Relaxed structures from a DFT study of S on F's site in MgF2 (P42/mnm)

They can include metastable forms and reference structures, such as a clean host or a free molecule. Learned potentials proposed many of the starting structures, and made any amorphous part.

A periodic cell (F127Mg64S, atomic moments summing to 0.6 μB), relaxed in r2SCAN:
192
Lattice="-9.2388 -9.2388 0 9.2388 -9.2388 0 0 -9.2388 12.1788" pbc="T T T"
F -1.344 -15.31 0.004
F 3.294 -15.183 0.004
Mg -4.612 -13.853 0.004
Mg 0.027 -13.855 0.003
F -3.214 -12.455 0.004
F 1.407 -12.447 0.003
F 3.217 -10.652 0.004
F -6.064 -10.579 0.005
F -1.394 -10.636 0.003
Mg 8.964 -9.516 0.005
Mg 4.605 -9.257 0.004
Mg -4.608 -9.206 0.004
Mg 0.006 -9.237 0.004
S -7.915 -7.924 0.007
F -3.198 -7.828 0.003
F 1.404 -7.839 0.004
F 5.984 -7.837 0.005
F -1.403 -6.018 0.004
F 3.228 -6.015 0.003
Mg -4.599 -4.603 0.003
Mg -0.007 -4.631 0.003
F -3.255 -3.261 0.001
F 1.411 -3.253 0.004
F -1.563 -1.569 0.002
Mg -2.325 -16.188 1.528
F -3.695 -14.763 1.516
F -0.912 -12.956 1.52
F -5.517 -12.933 1.517
Mg -6.94 -11.56 1.528
Mg 2.31 -11.552 1.534
Mg -2.304 -11.545 1.521
F 5.506 -10.175 1.534
F -3.71 -10.149 1.519
F 0.912 -10.15 1.527
F -0.902 -8.326 1.527
F 3.705 -8.336 1.524
Mg -2.301 -6.925 1.535
Mg 2.315 -6.928 1.519
F 0.913 -5.532 1.523
F -0.927 -3.734 1.533
F -1.078 -17.711 1.552
F 0.985 -14.68 1.564
F 3.718 -12.951 1.56
Mg 6.871 -11.612 1.573
F -8.468 -10.32 1.554
F -5.433 -8.248 1.566
F -3.705 -5.521 1.56
Mg 2.47 -16.01 1.674
Mg 0.006 -18.474 3.037
F -1.374 -15.281 3.029
Mg -4.609 -13.85 3.036
F -3.212 -12.451 3.04
F -6.035 -10.61 3.029
F -1.392 -10.636 3.041
F 1.405 -7.837 3.036
F 3.23 -6.012 3.031
F -3.252 -17.06 3.06
F 1.428 -17.054 3.114
Mg -0.001 -13.848 3.06
Mg 4.65 -13.832 3.095
F -7.811 -12.49 3.062
F 6.018 -12.464 3.101
F 1.398 -12.444 3.067
F 7.819 -10.661 3.067
F 3.218 -10.638 3.057
Mg -4.599 -9.236 3.059
Mg 0.007 -9.236 3.05
Mg 4.616 -9.242 3.051
F -3.193 -7.84 3.068
F -1.388 -6.019 3.057
Mg 0.008 -4.62 3.05
F 3.274 -15.205 3.196
Mg 2.318 -6.925 4.543
F 0.908 -19.388 4.569
F -0.908 -17.572 4.568
F 3.726 -17.559 4.585
Mg -2.301 -16.167 4.562
Mg 2.306 -16.175 4.638
F -3.691 -14.757 4.552
F 0.918 -14.759 4.585
F 5.558 -14.754 4.607
F -5.514 -12.931 4.552
F -0.91 -12.947 4.573
F 3.727 -12.925 4.607
F 8.336 -12.946 4.575
Mg -6.922 -11.539 4.564
Mg -2.301 -11.543 4.559
Mg 2.316 -11.541 4.584
Mg 6.944 -11.537 4.598
F -3.703 -10.149 4.573
F 0.916 -10.146 4.572
F 5.53 -10.149 4.575
F -0.902 -8.326 4.572
F 3.708 -8.33 4.568
Mg -2.293 -6.924 4.584
F 0.917 -5.53 4.568
F -1.391 -19.871 6.109
F 3.221 -19.862 6.082
Mg -4.611 -18.473 6.088
Mg 0.004 -18.475 6.093
Mg 4.629 -18.473 6.097
F -3.209 -17.075 6.084
F 1.401 -17.08 6.131
F -6.008 -15.25 6.054
F -1.383 -15.259 6.08
F 3.229 -15.252 6.132
Mg -9.231 -13.852 6.087
Mg 0.008 -13.853 6.098
Mg 4.631 -13.851 6.118
Mg -4.607 -13.848 6.067
F -7.835 -12.45 6.083
F -3.208 -12.45 6.074
F 1.406 -12.452 6.103
F 6.03 -12.451 6.109
F -1.388 -10.631 6.075
F 3.221 -10.625 6.105
Mg 0.008 -9.236 6.094
F -3.208 -7.838 6.102
F 1.403 -7.839 6.055
F -1.382 -6.021 6.106
Mg -6.931 -16.173 7.547
F -0.911 -22.186 7.612
Mg -2.303 -20.783 7.625
Mg 2.315 -20.778 7.601
F -3.703 -19.388 7.613
F 0.913 -19.386 7.615
F -5.513 -17.559 7.601
F -0.905 -17.566 7.615
F 3.708 -17.569 7.617
Mg -2.294 -16.161 7.602
Mg 2.316 -16.166 7.644
Mg 6.939 -16.168 7.624
F -8.319 -14.757 7.6
F -3.68 -14.751 7.578
F 0.916 -14.771 7.617
F 5.547 -14.759 7.634
F -5.511 -12.922 7.578
F -0.902 -12.946 7.611
F 3.725 -12.933 7.633
Mg -2.294 -11.536 7.585
Mg 2.318 -11.54 7.624
F -3.708 -10.148 7.61
F 0.91 -10.149 7.619
F -0.907 -8.334 7.618
F -5.965 -15.203 8.991
Mg -0.001 -23.086 9.126
F -3.212 -21.692 9.144
F 1.397 -21.681 9.118
F -1.394 -19.876 9.145
F 3.218 -19.875 9.129
Mg -4.598 -18.474 9.127
Mg 0.005 -18.474 9.136
Mg 4.616 -18.48 9.135
F -7.809 -17.052 9.073
F -3.194 -17.077 9.119
F 1.403 -17.076 9.15
F 5.988 -17.06 9.126
F -1.388 -15.257 9.129
Mg 0.008 -13.859 9.135
Mg 4.63 -13.852 9.15
Mg -4.589 -13.83 9.09
F -3.22 -12.463 9.081
F 1.428 -12.489 9.126
F -1.419 -10.66 9.115
Mg 0.007 -9.236 9.149
F 3.23 -15.252 9.155
F 7.864 -15.281 9.158
F 3.205 -10.61 9.159
Mg -6.767 -16.008 10.512
F 0.986 -23.918 10.621
F 3.719 -22.187 10.626
F 8.16 -17.712 10.635
F -5.432 -17.486 10.62
F -3.703 -14.758 10.625
Mg -2.368 -11.612 10.609
F 0.77 -10.319 10.633
F -0.913 -22.196 10.666
Mg -2.306 -20.786 10.665
Mg 2.309 -20.79 10.651
F -3.711 -19.388 10.667
F 0.912 -19.387 10.659
F 5.505 -19.414 10.652
F -0.903 -17.564 10.66
F 3.705 -17.575 10.662
Mg -2.301 -16.162 10.651
Mg 2.314 -16.169 10.667
Mg 6.913 -16.188 10.659
F 0.914 -14.771 10.662
F 5.544 -14.762 10.67
F -0.927 -12.973 10.652
F 3.722 -12.933 10.67
Mg 2.299 -11.559 10.66

A periodic cell (F127Mg64S, charge +2, atomic moments summing to 0.7 μB), relaxed in r2SCAN:
192
Lattice="-9.2388 -9.2388 0 9.2388 -9.2388 0 0 -9.2388 12.1788" pbc="T T T"
F -1.4 -15.27 0.013
F 1.389 -12.526 0.001
F 6.034 -12.378 -0.001
Mg 9.09 -9.294 0.041
Mg 4.588 -9.24 -0.001
F 1.348 -7.84 0
F 3.198 -6.029 0.004
F 1.33 -3.178 0.015
F -1.42 -1.441 0.007
F -3.454 -7.706 0.138
S 1.529 -16.546 1.055
F 0.835 -15.069 1.368
Mg -2.382 -16.173 1.537
F -3.714 -14.743 1.52
F -5.557 -12.957 1.522
F -0.847 -13.045 1.534
F 3.694 -12.968 1.505
Mg -6.959 -11.57 1.532
Mg -2.268 -11.622 1.531
Mg 2.283 -11.551 1.52
Mg 6.917 -11.527 1.545
F -3.621 -10.203 1.534
F 0.889 -10.171 1.521
F -8.301 -10.053 1.52
F 5.514 -10.138 1.528
F -5.529 -8.655 1.507
F -0.966 -8.389 1.523
F 3.663 -8.356 1.521
Mg -2.186 -6.91 1.524
Mg 2.28 -6.934 1.515
Mg -5.147 -6.831 1.496
F -3.751 -5.489 1.513
F 0.858 -5.537 1.522
F -0.974 -3.741 1.528
F -1.038 -17.635 1.566
F -3.465 -7.707 2.88
F -1.374 -15.29 3.039
Mg -4.644 -13.861 3.044
F 1.389 -12.528 3.023
F -7.903 -12.438 3.035
F -1.371 -10.702 3.049
F 3.199 -10.683 3.049
F 1.35 -7.835 3.032
F 3.201 -6.027 3.026
Mg -0.075 -18.511 3.112
F -3.272 -17.057 3.061
F 3.36 -15.251 3.067
Mg 4.598 -13.687 3.136
F -3.209 -12.474 3.055
F 6.004 -12.407 3.055
F -6.024 -10.721 3.066
F 7.84 -10.679 3.057
Mg -4.598 -9.418 3.088
Mg -0.011 -9.259 3.051
Mg 4.583 -9.242 3.052
F -1.436 -6.034 3.066
Mg -0.026 -4.615 3.053
F 1.213 -17.045 3.221
Mg -0.08 -13.828 3.171
F 3.698 -17.604 4.51
F -1.01 -8.348 4.523
Mg 2.291 -6.923 4.541
F 0.885 -19.4 4.589
F -0.998 -17.618 4.612
Mg -2.341 -16.18 4.585
Mg 2.32 -16.162 4.581
F -3.699 -14.748 4.553
F 0.939 -14.728 4.579
F 5.52 -14.708 4.569
F -5.557 -12.955 4.555
F 8.284 -12.963 4.568
F -0.94 -12.949 4.64
F 3.655 -12.923 4.631
Mg -6.973 -11.576 4.586
Mg -2.311 -11.553 4.596
Mg 2.262 -11.533 4.594
Mg 6.92 -11.531 4.606
F -3.666 -10.132 4.6
F 0.879 -10.142 4.571
F 5.516 -10.141 4.569
F 3.663 -8.346 4.564
Mg -2.366 -6.901 4.587
F 0.887 -5.523 4.558
F 1.364 -21.703 6.102
F -1.408 -19.888 6.115
F 3.201 -19.874 6.074
Mg -0.019 -18.474 6.118
Mg 4.587 -18.471 6.105
F -3.269 -17.059 6.103
F 1.38 -17.067 6.093
F 5.968 -17.052 6.079
F -6.017 -15.257 6.053
F -1.389 -15.278 6.085
F 3.227 -15.273 6.095
F 7.816 -15.269 6.089
Mg -0.006 -13.867 6.143
Mg 9.21 -13.863 6.081
Mg -4.624 -13.843 6.065
Mg 4.595 -13.848 6.136
F -3.237 -12.428 6.099
F 1.356 -12.436 6.11
F 5.982 -12.445 6.099
F -1.394 -10.622 6.095
F 3.192 -10.63 6.102
Mg -0.03 -9.211 6.09
Mg 4.595 -9.239 6.087
F 1.359 -7.818 6.056
Mg -6.934 -16.162 7.542
F -0.944 -22.208 7.604
Mg -2.334 -20.79 7.618
Mg 2.288 -20.776 7.604
F -3.73 -19.377 7.617
F 0.893 -19.377 7.631
F -5.568 -17.573 7.617
F -0.955 -17.571 7.63
F 3.681 -17.568 7.614
Mg -2.333 -16.163 7.607
Mg 2.286 -16.174 7.627
Mg 6.905 -16.163 7.62
F -8.333 -14.78 7.594
F 0.91 -14.757 7.637
F 5.518 -14.76 7.632
F -3.681 -14.725 7.579
F -5.537 -12.918 7.573
F -0.936 -12.944 7.633
F 3.667 -12.946 7.638
Mg -2.298 -11.507 7.609
Mg 2.283 -11.53 7.625
F -3.71 -10.12 7.613
F 0.917 -10.093 7.625
F -0.915 -8.301 7.627
F -5.946 -15.208 9.014
Mg -0.005 -23.119 9.083
F -3.254 -21.693 9.136
F 1.381 -21.718 9.13
F -1.411 -19.887 9.134
F 3.195 -19.867 9.124
Mg -4.651 -18.479 9.116
Mg -0.04 -18.467 9.143
Mg 4.596 -18.471 9.135
F 6.01 -17.079 9.144
F -1.409 -15.271 9.133
F 3.206 -15.27 9.143
Mg -0.021 -13.855 9.145
Mg 4.588 -13.859 9.147
Mg -4.577 -13.786 9.057
F -3.215 -12.394 9.12
Mg 0.029 -9.183 9.148
F 1.351 -17.068 9.152
F -7.796 -17.014 9.159
F -3.301 -17.034 9.161
F 7.849 -15.277 9.15
F 1.342 -12.411 9.152
F -1.363 -10.593 9.152
F 3.195 -10.626 9.165
Mg -6.762 -16.034 10.507
F -0.932 -22.203 10.58
F 3.689 -22.143 10.574
Mg -2.317 -20.806 10.629
Mg 2.274 -20.767 10.629
F -3.673 -19.372 10.618
Mg -2.35 -16.132 10.636
F -3.663 -14.658 10.618
Mg -2.303 -11.515 10.626
F 0.953 -24.042 10.701
F 0.874 -19.394 10.658
F 5.524 -19.372 10.659
F -1.02 -17.599 10.702
F 3.674 -17.58 10.662
F 8.368 -17.517 10.713
Mg 2.283 -16.168 10.66
Mg 6.896 -16.165 10.657
F 0.891 -14.752 10.669
F 5.523 -14.755 10.666
F 3.672 -12.954 10.664
F -0.946 -12.95 10.661
Mg 2.27 -11.554 10.662
F -5.59 -17.596 10.75
F 0.955 -10.023 10.75
F -5.764 -15.209 12.024
Mg -0.098 -23.043 12.072
Mg 4.654 -22.883 12.072
F -3.208 -21.714 12.173
F -6.002 -19.963 12.177
F -1.376 -19.953 12.177
F 3.206 -19.92 12.172
Mg -4.564 -18.674 12.153
Mg -0.015 -18.503 12.175
F 5.995 -17.075 12.176
F -1.432 -15.268 12.163
Mg 4.587 -13.861 12.177
Mg -0.022 -13.848 12.177

A periodic cell (F127Mg64S, charge +5), relaxed in r2SCAN:
192
Lattice="-9.2388 -9.2388 0 9.2388 -9.2388 0 0 -9.2388 12.1788" pbc="T T T"
F -1.282 -15.254 0.049
Mg -4.604 -13.84 0.015
F -5.966 -10.604 0.02
F -3.316 -7.83 0.016
F 1.371 -7.813 0.031
F 6.096 -7.841 0.003
F -1.446 -6.004 0
F 3.246 -6.003 0.043
Mg -0.006 -4.598 0.024
F 1.364 -3.131 0.027
F 1.45 -12.493 0.074
F 5.991 -12.383 0.057
F -6.21 -6.4 0.246
F -0.901 -12.926 1.405
Mg 2.29 -11.329 1.441
F -3.758 -5.555 1.447
F -0.756 -17.489 1.5
S 2.188 -16.463 1.467
Mg -2.306 -16.166 1.511
F -3.634 -14.725 1.525
F -5.476 -12.903 1.549
Mg -6.894 -11.552 1.526
Mg -2.334 -11.486 1.487
Mg 6.962 -11.464 1.514
F -3.756 -10.064 1.533
F 0.866 -10.095 1.515
F 5.556 -10.101 1.523
F -8.206 -9.955 1.473
F -5.908 -8.362 1.477
F 3.683 -8.361 1.521
F -0.968 -8.338 1.529
Mg -2.294 -6.953 1.49
Mg 2.305 -6.904 1.526
F 0.886 -5.498 1.546
F -0.96 -3.687 1.532
F 1.173 -14.788 1.668
F 3.579 -13.175 1.677
F 3.171 -15.651 2.514
F -3.161 -17.076 3.037
F 1.527 -17.066 3.015
F -1.343 -15.279 3.038
Mg -4.586 -13.857 3.045
Mg 2.35 -13.85 3.03
F -7.877 -12.351 3.035
F 1.234 -12.38 3.011
F 6.066 -12.271 3.042
F 3.238 -10.718 3.037
F -5.995 -10.568 3.034
F 7.88 -10.611 3.03
Mg -0.029 -9.188 3.037
Mg 4.642 -9.197 3.034
F -3.334 -7.793 3.01
F 1.372 -7.814 3.022
F 3.257 -6.013 3.02
F -1.58 -5.913 3.044
Mg -0.008 -4.572 3.041
Mg -0.031 -18.528 3.058
Mg 5.21 -13.857 3.073
Mg -0.482 -13.627 3.088
F -3.072 -12.493 3.057
F -1.386 -10.669 3.051
Mg -4.491 -9.357 3.187
F 1.207 -14.761 4.29
F 3.631 -13.216 4.281
F 3.718 -17.556 4.544
F -0.807 -17.514 4.549
F -5.476 -12.89 4.529
F 8.285 -12.925 4.547
F 5.553 -10.105 4.546
F 3.682 -8.357 4.538
F -0.959 -8.338 4.54
Mg 2.31 -6.899 4.506
F 0.89 -5.502 4.522
F 0.999 -19.25 4.566
Mg -2.294 -16.176 4.586
F 5.47 -14.865 4.628
F -3.627 -14.728 4.552
Mg -6.911 -11.531 4.576
Mg 6.966 -11.465 4.602
Mg 2.303 -11.326 4.641
F 0.875 -10.097 4.551
Mg -2.299 -6.965 4.61
F -0.883 -12.909 4.743
Mg -2.294 -11.511 4.651
F -3.663 -10.146 4.678
Mg 2.257 -16.391 4.878
F -5.984 -15.232 5.993
F 1.489 -12.487 6.009
F 5.948 -12.459 6.006
F 1.382 -7.814 6.006
F 1.387 -21.659 6.062
F -1.393 -19.871 6.096
F 3.226 -19.834 6.085
Mg -4.584 -18.433 6.066
F -3.181 -17.052 6.084
F 6.008 -17.076 6.114
F -1.274 -15.263 6.056
F 3.187 -15.275 6.121
F 7.832 -15.255 6.083
Mg -4.592 -13.827 6.062
F -3.194 -12.43 6.128
F 3.293 -10.656 6.114
F -1.372 -10.614 6.133
Mg -0.018 -9.19 6.099
Mg -0.002 -4.603 6.053
Mg -0.031 -18.501 6.164
Mg 4.646 -18.487 6.195
Mg 4.632 -13.91 6.184
Mg 0.012 -13.795 6.243
F 1.314 -17.077 6.301
Mg -6.915 -16.142 7.452
F -0.932 -22.192 7.563
Mg -2.327 -20.799 7.6
Mg 2.318 -20.78 7.604
F -3.69 -19.375 7.563
F 0.917 -19.395 7.645
F -5.534 -17.55 7.564
F 3.704 -17.54 7.645
Mg 6.949 -16.164 7.642
Mg -2.282 -16.141 7.616
F -8.306 -14.753 7.565
F -3.654 -14.727 7.573
F 3.696 -12.973 7.626
F -5.514 -12.923 7.579
Mg 2.334 -11.543 7.649
F 0.94 -10.144 7.575
F -0.898 -8.315 7.625
F -0.941 -17.576 7.651
F 5.538 -14.783 7.66
F 0.956 -14.713 7.67
F -0.89 -12.901 7.692
Mg -2.294 -11.513 7.657
F -3.685 -10.129 7.68
Mg 2.312 -16.148 7.776
Mg 0.008 -23.085 9.046
Mg -4.606 -18.466 9.043
F -7.816 -17.061 9.008
F -5.96 -15.223 8.965
F -3.22 -21.703 9.112
F 1.425 -21.734 9.139
F -1.375 -19.901 9.105
F 3.246 -19.892 9.143
F -3.273 -17.023 9.131
Mg -4.588 -13.827 9.069
F 3.231 -10.604 9.149
Mg 0.035 -9.229 9.107
Mg -0.002 -18.483 9.159
Mg 4.626 -18.453 9.178
F 1.381 -17.066 9.224
F 6.057 -17.069 9.177
F 7.902 -15.26 9.154
F -1.404 -15.225 9.15
F 3.244 -15.242 9.218
Mg 4.634 -13.853 9.188
Mg 0.006 -13.832 9.212
F -3.227 -12.444 9.172
F 1.384 -12.4 9.169
F -1.354 -10.613 9.19
Mg -6.843 -16.134 10.329
F -3.661 -19.387 10.515
F -0.872 -22.186 10.581
Mg -2.28 -20.798 10.601
Mg 2.315 -20.781 10.621
Mg -2.319 -16.155 10.637
Mg -2.32 -11.536 10.641
F 1.022 -24.087 10.75
F 3.629 -22.306 10.707
F 0.905 -19.41 10.701
F 5.555 -19.368 10.679
F -5.592 -17.551 10.715
F -0.961 -17.571 10.659
F 3.709 -17.555 10.69
F 8.469 -17.481 10.709
Mg 2.312 -16.146 10.724
Mg 6.968 -16.138 10.663
F -3.811 -14.808 10.686
F 0.923 -14.73 10.709
F 5.593 -14.729 10.703
F -0.944 -12.937 10.707
F 3.72 -12.921 10.688
Mg 2.329 -11.531 10.671
F 1.021 -9.996 10.718
Mg -4.478 -18.616 12.021
Mg -0.022 -23.023 12.06
F 3.302 -19.928 12.145
Mg -4.519 -13.748 12.14
F -3.227 -21.628 12.163
F -1.43 -19.845 12.159
Mg -0.029 -18.429 12.157
Mg 4.65 -18.435 12.172
F -1.417 -10.664 12.169
Mg -0.116 -9.35 12.153

A periodic cell (F127Mg64S, charge +4, atomic moments summing to 0.8 μB), relaxed in r2SCAN:
192
Lattice="-9.2388 -9.2388 0 9.2388 -9.2388 0 0 -9.2388 12.1788" pbc="T T T"
F -1.368 -15.262 0.017
F -6.04 -10.572 0.039
Mg 4.595 -9.271 0
F 1.399 -7.884 -0.001
F 6.06 -7.895 0.006
F -3.232 -7.84 0.035
F 3.218 -6.033 0.009
Mg 4.614 -4.638 0.001
F -3.216 -3.305 0.018
F -1.488 -1.495 0.008
F 2.835 -15.506 0.126
S 1.933 -16.4 1.375
F 3.633 -13.022 1.42
F -3.682 -10.224 1.42
Mg -2.128 -6.977 1.438
F -0.806 -17.524 1.471
Mg -2.35 -16.176 1.515
F 0.969 -15.132 1.503
F -3.699 -14.763 1.526
F -0.836 -13.041 1.524
F -5.523 -12.929 1.509
Mg -6.953 -11.587 1.5
Mg -2.265 -11.619 1.486
Mg 2.256 -11.564 1.487
Mg 6.891 -11.61 1.52
F 0.879 -10.222 1.514
F 5.501 -10.218 1.513
F -8.301 -10.051 1.49
F -0.874 -8.398 1.492
F 3.7 -8.378 1.523
Mg 2.307 -6.958 1.501
F 0.876 -5.561 1.5
F -0.938 -3.744 1.514
F -3.946 -5.726 1.637
F -5.381 -8.27 1.681
F 1.358 -16.971 2.938
Mg -0.12 -18.584 3.043
F -3.179 -17.134 3.023
Mg 4.573 -16.176 3.008
F -1.361 -15.272 3.014
Mg -4.64 -13.866 3.031
F 1.42 -12.582 3.029
F 6.012 -12.478 3.044
F -7.882 -12.439 3.016
F -3.234 -12.418 3.039
F 3.251 -10.796 3.032
F -6.067 -10.664 3.023
F -1.43 -10.67 3.036
F 7.792 -10.691 3.007
Mg -4.486 -9.656 3.036
Mg 0.018 -9.285 3.028
Mg 4.608 -9.279 3.03
F -3.128 -8.001 3.012
F 1.389 -7.875 3.007
F -1.447 -6.046 3.011
F 3.206 -6.023 3.005
Mg 0.006 -4.636 3.019
Mg 4.443 -13.484 3.089
F 3.075 -15.056 3.196
Mg -0.14 -13.76 3.193
F 3.769 -17.405 4.321
F 5.385 -14.939 4.333
F 0.922 -19.343 4.511
F -0.865 -17.547 4.524
F -3.694 -14.76 4.524
F 8.31 -12.972 4.524
F -5.53 -12.925 4.536
F 0.876 -10.206 4.539
F 5.512 -10.2 4.545
F -0.889 -8.374 4.546
F 3.696 -8.371 4.521
Mg 2.307 -6.951 4.501
F 0.876 -5.558 4.532
Mg -2.332 -16.184 4.563
F 0.809 -14.77 4.588
Mg -6.966 -11.578 4.565
Mg -2.315 -11.557 4.62
Mg 6.929 -11.566 4.582
Mg 2.262 -11.546 4.613
Mg -2.15 -6.941 4.617
Mg 2.195 -16.068 4.736
F -0.95 -12.917 4.669
F 3.677 -12.927 4.712
F -3.712 -10.17 4.66
F 3.19 -19.81 6.031
F 5.994 -17.047 6.028
F -6.02 -15.26 5.997
F 1.39 -7.875 6.008
F 1.386 -21.686 6.068
F -1.407 -19.889 6.058
Mg -0.019 -18.498 6.102
F -3.224 -17.109 6.059
F 1.416 -17.117 6.112
F -1.417 -15.271 6.077
F 3.234 -15.279 6.135
F 7.814 -15.227 6.106
Mg -4.62 -13.864 6.055
F -3.229 -12.461 6.108
F 1.368 -12.487 6.109
F 6.029 -12.535 6.051
F -1.413 -10.634 6.113
F 3.178 -10.637 6.101
Mg 0.012 -9.276 6.089
Mg 4.601 -9.258 6.059
Mg 0.006 -4.608 6.055
Mg 4.634 -18.483 6.16
Mg -0.054 -13.856 6.183
Mg 4.603 -13.861 6.186
Mg -6.936 -16.184 7.46
F -0.919 -22.188 7.562
Mg -2.325 -20.802 7.592
Mg 2.307 -20.783 7.592
F -3.735 -19.419 7.57
F 0.9 -19.403 7.604
F -5.542 -17.567 7.58
F -0.918 -17.571 7.6
F 3.716 -17.566 7.625
Mg -2.332 -16.188 7.593
Mg 6.918 -16.187 7.632
F -8.336 -14.796 7.555
F -3.717 -14.782 7.578
F 0.903 -14.796 7.629
F 5.516 -14.802 7.634
F -5.529 -12.929 7.564
Mg -2.317 -11.551 7.633
Mg 2.291 -11.561 7.633
F -3.709 -10.152 7.639
F 0.892 -10.169 7.619
F -0.923 -8.336 7.586
Mg 2.298 -16.193 7.695
F 3.687 -12.957 7.655
F -0.931 -12.948 7.671
Mg -0.017 -23.115 9.035
F -7.848 -17.084 9.032
F -6.018 -15.229 8.968
F 1.411 -21.76 9.109
F -3.248 -21.706 9.106
F -1.434 -19.868 9.1
F 3.224 -19.916 9.131
Mg -4.636 -18.496 9.071
Mg -0.019 -18.495 9.125
F -3.264 -17.091 9.125
F -1.437 -15.262 9.132
F 7.85 -15.287 9.141
Mg -4.622 -13.856 9.065
F -3.246 -12.488 9.145
F 3.193 -10.613 9.15
Mg -0.013 -9.245 9.109
Mg 4.611 -18.502 9.166
F 1.387 -17.109 9.169
F 6.041 -17.125 9.153
F 3.214 -15.269 9.17
Mg -0.003 -13.879 9.162
Mg 4.606 -13.871 9.17
F 1.381 -12.451 9.167
F -1.414 -10.628 9.181
Mg -6.903 -16.111 10.356
F -0.944 -22.172 10.508
Mg -2.345 -20.778 10.599
Mg 2.294 -20.826 10.621
F 0.892 -19.451 10.631
F -3.733 -19.376 10.611
Mg -2.321 -16.199 10.612
Mg -2.348 -11.603 10.634
F 0.887 -24.087 10.678
F 3.632 -22.323 10.671
F 5.506 -19.445 10.68
F -0.939 -17.6 10.67
F 3.71 -17.59 10.671
F -5.615 -17.518 10.719
F 8.428 -17.519 10.719
Mg 2.306 -16.19 10.68
Mg 6.918 -16.186 10.656
F -3.847 -14.881 10.686
F 0.902 -14.788 10.671
F 5.535 -14.79 10.674
F -0.926 -12.958 10.666
F 3.718 -12.927 10.689
Mg 2.318 -11.544 10.657
F 0.952 -10.061 10.709
Mg -0.159 -22.992 12.006
Mg -4.572 -18.518 12.114
Mg 0.026 -18.532 12.139
F -1.454 -15.221 12.131
Mg -4.581 -13.84 12.145
F -3.162 -21.755 12.152
F 1.365 -21.801 12.173
F -1.373 -19.951 12.152
F 3.193 -19.945 12.161
Mg 0.01 -13.86 12.161
F 1.363 -12.416 12.172
Mg -0.174 -9.427 12.154

A periodic cell (F51Mg26S, charge -1), relaxed in r2SCAN:
78
Lattice="9.2388 0 -3.0447 0 4.6194 -9.1341 4.6194 9.2388 0" pbc="T T T"
Mg 6.914 6.9 -10.661
F 8.33 10.123 -10.679
F 8.083 5.338 -10.603
Mg 11.462 11.489 -10.601
F 10.103 12.937 -10.625
F 10.274 8.497 -10.537
Mg 9.243 4.634 -9.186
Mg 4.533 4.714 -9.129
S 1.265 5.996 -9.142
F 10.654 6.043 -9.063
F 5.974 6.077 -9.113
F 7.856 7.818 -9.148
F 3.342 7.948 -9.135
Mg 4.677 9.297 -9.122
Mg 9.207 9.262 -9.115
F 6.082 10.623 -9.139
F 10.588 10.663 -9.057
F 12.437 12.422 -9.106
F 7.848 12.464 -9.138
F 5.528 3.744 -7.624
F 8.302 5.52 -7.643
Mg 6.924 6.933 -7.613
F 5.57 8.372 -7.578
F 10.146 8.354 -7.604
F 3.715 10.157 -7.575
F 8.302 10.154 -7.599
F 12.962 10.164 -7.578
Mg 6.926 11.581 -7.621
Mg 11.547 11.572 -7.593
F 5.352 12.727 -7.57
F 3.853 5.653 -7.51
Mg 2.43 7.059 -7.532
F 7.863 3.206 -6.069
F 3.223 3.268 -6.123
Mg 4.667 4.633 -6.075
Mg 9.222 4.639 -6.134
F 6.084 6.017 -6.062
F 10.594 6.048 -6.148
F 7.863 7.839 -6.097
Mg 9.245 9.252 -6.095
F 6.077 10.624 -6.088
F 10.59 10.69 -6.105
F 3.282 7.896 -5.998
Mg 4.66 9.283 -6.048
F 10.284 3.877 -4.7
Mg 2.33 2.336 -4.606
Mg 6.946 2.283 -4.57
F 0.907 3.721 -4.606
F 5.57 3.714 -4.578
F 8.351 5.506 -4.557
F 3.757 5.558 -4.562
Mg 11.482 6.846 -4.599
Mg 2.324 6.949 -4.556
Mg 6.98 6.933 -4.56
F 10.124 8.299 -4.584
F 12.718 9.952 -4.641
F 8.353 10.162 -4.584
F 5.567 8.333 -4.548
F 3.289 3.277 -3.157
F 1.434 1.423 -3.136
F 6.021 1.403 -3.074
Mg 9.316 4.476 -3.052
Mg 4.682 4.652 -3.058
F 6.088 5.997 -3.069
Mg 13.614 8.994 -3.053
Mg 9.271 9.234 -3.058
F 7.817 3.211 -3.044
F 10.583 5.976 -3.037
F 12.293 7.68 -3.037
F 3.204 7.805 -3.045
F 7.841 7.874 -3.035
Mg 4.654 9.242 -3.003
F 3.857 1.027 -1.617
Mg 2.441 2.438 -1.617
F 5.375 8.095 -1.57
F 5.566 3.738 -1.532
F 3.727 5.529 -1.545
Mg 6.953 6.929 -1.533
